Relaxed structures: NiTa2Se6

In a sheet of NiTa2Se6, one Se atom in 18 (site 2 of 3) was replaced by P, Br or Bi. All runs used one cell of 27 atoms, in which the atoms and the in-plane lattice relaxed.

A sheet of NiTa2Se6, relaxed in r2SCAN:
27
Lattice="10.2228 0 0 -5.1114 9.2822 0 0 0 16.7984" pbc="T T F"
Se -1.704 7.918 6.521
Se 1.704 7.918 6.521
Se 5.111 7.918 6.521
Se -1.704 4.775 7.023
Se 1.704 4.775 7.023
Se 5.111 4.775 7.023
Se 0 1.894 7.059
Se 3.408 1.894 7.059
Se 6.815 1.894 7.059
Ta -3.408 6.551 7.941
Ta 0 6.551 7.941
Ta 3.408 6.551 7.941
Ni 0 0 8.399
Ni 3.408 0 8.399
Ni 6.815 0 8.399
Ta 1.704 2.731 8.858
Ta 5.111 2.731 8.858
Ta 8.519 2.731 8.858
Se -1.704 7.389 9.739
Se 1.704 7.389 9.739
Se 5.111 7.389 9.739
Se 0 4.507 9.776
Se 3.408 4.507 9.776
Se 6.815 4.507 9.776
Se 0 1.364 10.277
Se 3.408 1.364 10.277
Se 6.815 1.364 10.277

A sheet of NiTa2Se6, relaxed in PBEsol:
27
Lattice="10.0511 0 0 -5.0256 9.1017 0 0 0 16.7984" pbc="T T F"
Se -1.675 7.786 6.499
Se 1.675 7.786 6.499
Se 5.026 7.786 6.499
Se 0 1.852 7.019
Se 3.35 1.852 7.019
Se 6.701 1.852 7.019
Se -1.675 4.682 7.048
Se 1.675 4.682 7.048
Se 5.026 4.682 7.048
Ta -3.35 6.468 7.962
Ta 0 6.468 7.962
Ta 3.35 6.468 7.962
Ni 0 0 8.399
Ni 3.35 0 8.399
Ni 6.701 0 8.399
Ta 1.675 2.634 8.836
Ta 5.026 2.634 8.836
Ta 8.376 2.634 8.836
Se 0 4.42 9.751
Se 3.35 4.42 9.751
Se 6.701 4.42 9.751
Se -1.675 7.25 9.779
Se 1.675 7.25 9.779
Se 5.026 7.25 9.779
Se 0 1.316 10.299
Se 3.35 1.316 10.299
Se 6.701 1.316 10.299

A sheet of NiTa2Se6, relaxed in HSE06:
27
Lattice="10.2047 0 0 -5.1024 9.2786 0 0 0 16.7984" pbc="T T F"
Se -1.701 7.908 6.523
Se 1.701 7.908 6.523
Se 5.102 7.908 6.523
Se -1.701 4.768 7.037
Se 1.701 4.768 7.037
Se 5.102 4.768 7.037
Se 0 1.901 7.067
Se 3.402 1.901 7.067
Se 6.803 1.901 7.067
Ta -3.402 6.541 7.937
Ta 0 6.541 7.937
Ta 3.402 6.541 7.937
Ni 0 0 8.399
Ni 3.402 0 8.399
Ni 6.803 0 8.399
Ta 1.701 2.738 8.862
Ta 5.102 2.738 8.862
Ta 8.504 2.738 8.862
Se -1.701 7.377 9.732
Se 1.701 7.377 9.732
Se 5.102 7.377 9.732
Se 0 4.511 9.761
Se 3.402 4.511 9.761
Se 6.803 4.511 9.761
Se 0 1.371 10.275
Se 3.402 1.371 10.275
Se 6.803 1.371 10.275

A sheet of NiTa2Se6, relaxed in HISS:
27
Lattice="10.2728 0 0 -5.1364 9.2871 0 0 0 16.7984" pbc="T T F"
Se -1.712 7.908 6.542
Se 1.712 7.908 6.542
Se 5.136 7.908 6.542
Se -1.712 4.774 7.038
Se 1.712 4.774 7.038
Se 5.136 4.774 7.038
Se 0 1.917 7.097
Se 3.424 1.917 7.097
Se 6.849 1.917 7.097
Ta -3.424 6.522 7.926
Ta 0 6.522 7.926
Ta 3.424 6.522 7.926
Ni 0 0 8.399
Ni 3.424 0 8.399
Ni 6.849 0 8.399
Ta 1.712 2.765 8.873
Ta 5.136 2.765 8.873
Ta 8.561 2.765 8.873
Se -1.712 7.37 9.701
Se 1.712 7.37 9.701
Se 5.136 7.37 9.701
Se 0 4.513 9.76
Se 3.424 4.513 9.76
Se 6.849 4.513 9.76
Se 0 1.379 10.256
Se 3.424 1.379 10.256
Se 6.849 1.379 10.256

P substituting for Se (site 2 of 3) in a sheet of NiTa2Se6, 1 in 18, relaxed in r2SCAN:
27
Lattice="10.1639 0 0 -5.082 9.2654 0 0 0 16.7984" pbc="T T F"
Se 1.694 7.871 6.421
Se -1.701 7.939 6.546
Se 5.089 7.939 6.546
Se 6.776 1.907 7.043
Se 1.694 4.731 7.003
Se -1.698 4.767 7.034
Se 5.086 4.767 7.034
Se 0.003 1.906 7.079
Se 3.385 1.906 7.079
Ta 0.048 6.546 7.927
Ta 3.34 6.546 7.927
Ta -3.388 6.539 7.96
Ni 1.694 9.176 8.322
Ni -0.003 0.023 8.427
Ni 3.391 0.023 8.427
Ta 5.085 2.723 8.87
Ta 8.467 2.723 8.87
Ta 1.694 2.751 8.895
P 1.694 7.361 9.642
Se -1.668 7.386 9.749
Se 5.056 7.386 9.749
Se 0.01 4.526 9.787
Se 3.378 4.526 9.787
Se 6.776 4.482 9.812
Se 6.776 1.249 10.216
Se -0.005 1.374 10.314
Se 3.393 1.374 10.314

P substituting for Se (site 2 of 3) in a sheet of NiTa2Se6, 1 in 18, relaxed in PBEsol:
27
Lattice="9.9794 0 0 -4.9897 9.0549 0 0 0 16.7984" pbc="T T F"
Se 1.663 7.677 6.359
Se -1.672 7.806 6.53
Se 4.999 7.806 6.53
Se 6.653 1.847 7.015
Se 0.008 1.883 7.047
Se 3.318 1.883 7.047
Se 1.663 4.612 7.018
Se -1.674 4.656 7.041
Se 5 4.656 7.041
Ta 0.038 6.43 7.924
Ta 3.289 6.43 7.924
Ta -3.326 6.436 7.982
Ni 1.663 8.937 8.293
Ni 0.003 0.041 8.439
Ni 3.323 0.041 8.439
Ta 1.663 2.645 8.891
Ta 4.99 2.624 8.862
Ta 8.316 2.624 8.862
P 1.663 7.169 9.691
Se 0.012 4.444 9.766
Se 3.314 4.444 9.766
Se 6.653 4.38 9.805
Se -1.617 7.226 9.784
Se 4.943 7.226 9.784
Se 6.653 1.131 10.208
Se -0.01 1.332 10.364
Se 3.337 1.332 10.364

P substituting for Se (site 2 of 3) in a sheet of NiTa2Se6, 1 in 18, relaxed in HSE06:
27
Lattice="10.1222 0 0 -5.0611 9.2553 0 0 0 16.7984" pbc="T T F"
Se 1.687 7.86 6.427
Se -1.696 7.921 6.546
Se 5.07 7.921 6.546
Se 6.748 1.915 7.049
Se 1.687 4.717 7.012
Se -1.691 4.752 7.043
Se 5.065 4.752 7.043
Se 0.003 1.909 7.083
Se 3.371 1.909 7.083
Ta 0.046 6.532 7.923
Ta 3.328 6.532 7.923
Ta -3.374 6.528 7.959
Ni 1.687 9.173 8.321
Ni -0.004 0.019 8.427
Ni 3.378 0.019 8.427
Ta 5.065 2.727 8.873
Ta 8.431 2.727 8.873
Ta 1.687 2.755 8.897
P 1.687 7.345 9.646
Se -1.658 7.369 9.746
Se 5.032 7.369 9.746
Se 0.011 4.533 9.774
Se 3.363 4.533 9.774
Se 6.748 4.49 9.799
Se 6.748 1.257 10.217
Se -0.004 1.378 10.311
Se 3.378 1.378 10.311

P substituting for Se (site 2 of 3) in a sheet of NiTa2Se6, 1 in 18, relaxed in HISS:
27
Lattice="10.1203 0 0 -5.0601 9.255 0 0 0 16.7984" pbc="T T F"
Se 1.687 7.856 6.452
Se -1.695 7.911 6.561
Se 5.069 7.911 6.561
Se -1.692 4.744 7.038
Se 1.687 4.71 7.005
Se 5.065 4.744 7.038
Se 0.002 1.913 7.105
Se 3.371 1.913 7.105
Se 6.747 1.918 7.074
Ta -3.373 6.509 7.949
Ta 0.045 6.513 7.915
Ta 3.328 6.513 7.915
Ni 1.687 9.174 8.329
Ni -0.004 0.017 8.426
Ni 3.377 0.017 8.426
Ta 5.064 2.746 8.879
Ta 8.43 2.746 8.879
Ta 1.687 2.773 8.901
P 1.687 7.338 9.628
Se -1.657 7.362 9.724
Se 5.031 7.362 9.724
Se 0.012 4.54 9.777
Se 3.362 4.54 9.777
Se 6.747 4.498 9.801
Se 6.747 1.276 10.207
Se -0.004 1.386 10.292
Se 3.377 1.386 10.292

Br substituting for Se (site 2 of 3) in a sheet of NiTa2Se6, 1 in 18, relaxed in r2SCAN:
27
Lattice="10.309 0 0 -5.1545 9.2659 0 0 0 16.7984" pbc="T T F"
Se -1.712 7.889 6.492
Se 5.148 7.889 6.492
Se 1.718 7.911 6.622
Se 0 1.887 7.048
Se 3.437 1.887 7.048
Se -1.724 4.784 6.984
Se 5.161 4.784 6.984
Se 6.873 1.866 7.078
Se 1.718 4.818 7.076
Ta -0.08 6.523 7.946
Ta 3.516 6.523 7.946
Ta -3.436 6.552 7.915
Ni -1.688 9.246 8.375
Ni 5.124 9.246 8.375
Ni 6.873 0.054 8.464
Ta 1.718 2.703 8.838
Ta 5.146 2.73 8.847
Ta 8.599 2.73 8.847
Se 6.873 4.505 9.725
Se -1.725 7.368 9.733
Se 5.161 7.368 9.733
Se -0.013 4.47 9.772
Se 3.449 4.47 9.772
Br 1.718 7.38 9.841
Se -0.001 1.346 10.252
Se 3.438 1.346 10.252
Se 6.873 1.447 10.32

Br substituting for Se (site 2 of 3) in a sheet of NiTa2Se6, 1 in 18, relaxed in PBEsol:
27
Lattice="10.0838 0 0 -5.0419 9.097 0 0 0 16.7984" pbc="T T F"
Se -1.671 7.753 6.468
Se 5.033 7.753 6.468
Se 1.681 7.799 6.587
Se -0.007 1.84 7.007
Se 3.368 1.84 7.007
Se 6.723 1.832 7.037
Se -1.687 4.684 7.018
Se 5.048 4.684 7.018
Se 1.681 4.723 7.068
Ta -3.361 6.468 7.943
Ta -0.063 6.46 7.975
Ta 3.425 6.46 7.975
Ni -1.646 9.072 8.371
Ni 5.007 9.072 8.371
Ni 6.723 0.056 8.457
Ta 1.681 2.614 8.808
Ta 5.039 2.638 8.835
Ta 8.406 2.638 8.835
Se 6.723 4.436 9.736
Se -0.009 4.399 9.755
Se 3.371 4.399 9.755
Se -1.695 7.243 9.777
Br 1.681 7.245 9.844
Se 5.057 7.243 9.777
Se 0.004 1.3 10.268
Se 3.357 1.3 10.268
Se 6.723 1.406 10.35

Br substituting for Se (site 2 of 3) in a sheet of NiTa2Se6, 1 in 18, relaxed in HSE06:
27
Lattice="10.3029 0 0 -5.1514 9.2576 0 0 0 16.7984" pbc="T T F"
Se -1.71 7.875 6.5
Se 5.144 7.875 6.5
Se 1.717 7.885 6.621
Se 0.002 1.896 7.05
Se 3.432 1.896 7.05
Se -1.724 4.781 7.002
Se 5.158 4.781 7.002
Se 6.869 1.862 7.081
Se 1.717 4.809 7.102
Ta -3.434 6.544 7.916
Ta -0.079 6.511 7.949
Ta 3.513 6.511 7.949
Ni -1.699 9.244 8.377
Ni 5.133 9.244 8.377
Ni 6.869 0.042 8.465
Ta 1.717 2.705 8.839
Ta 5.141 2.731 8.84
Ta 8.597 2.731 8.84
Se 6.869 4.499 9.702
Se -1.722 7.356 9.731
Se 5.157 7.356 9.731
Se -0.014 4.467 9.758
Se 3.448 4.467 9.758
Br 1.717 7.369 9.833
Se -0.003 1.359 10.25
Se 3.438 1.359 10.25
Se 6.869 1.451 10.305

Br substituting for Se (site 2 of 3) in a sheet of NiTa2Se6, 1 in 18, relaxed in HISS:
27
Lattice="10.2839 0 0 -5.1419 9.2652 0 0 0 16.7984" pbc="T T F"
Se -1.707 7.876 6.519
Se 5.135 7.876 6.519
Se 1.714 7.879 6.633
Se -1.721 4.78 7.001
Se 5.149 4.78 7.001
Se 0.002 1.901 7.069
Se 3.426 1.901 7.069
Se 6.856 1.866 7.099
Se 1.714 4.803 7.098
Ta -3.428 6.538 7.915
Ta -0.076 6.497 7.942
Ta 3.504 6.497 7.942
Ni -1.697 9.255 8.379
Ni 5.125 9.255 8.379
Ni 6.856 0.04 8.463
Ta 1.714 2.722 8.844
Ta 5.131 2.748 8.843
Ta 8.58 2.748 8.843
Se 6.856 4.506 9.703
Se -1.716 7.361 9.712
Se 5.144 7.361 9.712
Se -0.012 4.476 9.758
Se 3.44 4.476 9.758
Br 1.714 7.372 9.818
Se -0.004 1.371 10.237
Se 3.432 1.371 10.237
Se 6.856 1.454 10.286

Bi substituting for Se (site 2 of 3) in a sheet of NiTa2Se6, 1 in 18, relaxed in r2SCAN:
27
Lattice="10.2095 0 0 -5.1047 9.2938 0 0 0 16.7984" pbc="T T F"
Se -1.712 7.925 6.5
Se 5.115 7.925 6.5
Se 1.702 7.953 6.608
Se 6.806 1.967 7.021
Se -1.711 4.776 6.971
Se 1.702 4.758 6.996
Se 5.114 4.776 6.971
Se -0.006 1.884 7.052
Se 3.409 1.884 7.052
Ta -0.016 6.51 7.881
Ta 3.419 6.51 7.881
Ta -3.403 6.551 7.914
Ni 6.806 0.079 8.423
Ni -1.682 9.282 8.389
Ni 5.085 9.282 8.389
Ta 5.121 2.735 8.833
Ta 8.492 2.735 8.833
Ta 1.702 2.734 8.853
Se -1.671 7.383 9.728
Se 5.074 7.383 9.728
Se 0.009 4.517 9.755
Se 3.395 4.517 9.755
Se 6.806 4.508 9.75
Bi 1.702 7.424 10.164
Se -0.004 1.359 10.261
Se 3.407 1.359 10.261
Se 6.806 1.397 10.311

Bi substituting for Se (site 2 of 3) in a sheet of NiTa2Se6, 1 in 18, relaxed in PBEsol:
27
Lattice="10.034 0 0 -5.017 8.9835 0 0 0 16.7984" pbc="T T F"
Se -1.701 7.71 6.471
Se 1.672 7.67 6.453
Se 5.045 7.71 6.471
Se 6.689 1.84 6.987
Se 0.008 1.858 7.005
Se 3.337 1.858 7.005
Se -1.695 4.612 7.009
Se 1.672 4.645 6.99
Se 5.04 4.612 7.009
Ta -0.039 6.382 7.894
Ta 3.383 6.382 7.894
Ta -3.345 6.391 7.97
Ni 1.672 8.943 8.338
Ni 3.364 0.015 8.393
Ni 10.015 0.015 8.393
Ta 1.672 2.621 8.848
Ta 5.019 2.573 8.815
Ta 8.36 2.573 8.815
Se 6.689 4.315 9.782
Se 0.02 4.409 9.756
Se 3.325 4.409 9.756
Se -1.64 7.166 9.786
Se 4.985 7.166 9.786
Bi 1.672 7.092 10.237
Se 6.689 1.203 10.282
Se 0 1.309 10.315
Se 3.345 1.309 10.315

Bi substituting for Se (site 2 of 3) in a sheet of NiTa2Se6, 1 in 18, relaxed in HSE06:
27
Lattice="10.1873 0 0 -5.0936 9.3051 0 0 0 16.7984" pbc="T T F"
Se -1.709 7.921 6.507
Se 5.104 7.921 6.507
Se 1.698 7.958 6.621
Se 6.792 1.974 7.022
Se -1.707 4.774 6.988
Se 1.698 4.759 7.012
Se 5.102 4.774 6.988
Se -0.003 1.891 7.055
Se 3.399 1.891 7.055
Ta -3.396 6.548 7.917
Ta -0.014 6.51 7.886
Ta 3.41 6.51 7.886
Ni 6.792 0.086 8.426
Ni -1.681 9.292 8.389
Ni 5.077 9.292 8.389
Ta 5.11 2.744 8.828
Ta 8.473 2.744 8.828
Ta 1.698 2.745 8.852
Se 0.005 4.524 9.738
Se 3.391 4.524 9.738
Se 6.792 4.519 9.73
Se -1.672 7.387 9.727
Se 5.068 7.387 9.727
Bi 1.698 7.433 10.154
Se -0.006 1.37 10.252
Se 3.401 1.37 10.252
Se 6.792 1.422 10.304

Bi substituting for Se (site 2 of 3) in a sheet of NiTa2Se6, 1 in 18, relaxed in HISS:
27
Lattice="10.1767 0 0 -5.0883 9.3263 0 0 0 16.7984" pbc="T T F"
Se -1.706 7.929 6.527
Se 5.098 7.929 6.527
Se 1.696 7.963 6.641
Se 6.784 1.973 7.045
Se -1.704 4.78 6.985
Se 1.696 4.765 7.007
Se 5.096 4.78 6.985
Se -0.003 1.898 7.072
Se 3.395 1.898 7.072
Ta -3.392 6.539 7.911
Ta -0.011 6.508 7.886
Ta 3.403 6.508 7.886
Ni 6.784 0.079 8.431
Ni -1.677 9.316 8.388
Ni 5.069 9.316 8.388
Ta 5.103 2.768 8.832
Ta 8.465 2.768 8.832
Ta 1.696 2.768 8.851
Se 0.004 4.536 9.736
Se 3.388 4.536 9.736
Se 6.784 4.536 9.733
Se -1.668 7.408 9.708
Se 5.061 7.408 9.708
Bi 1.696 7.45 10.136
Se -0.006 1.384 10.235
Se 3.398 1.384 10.235
Se 6.784 1.436 10.283
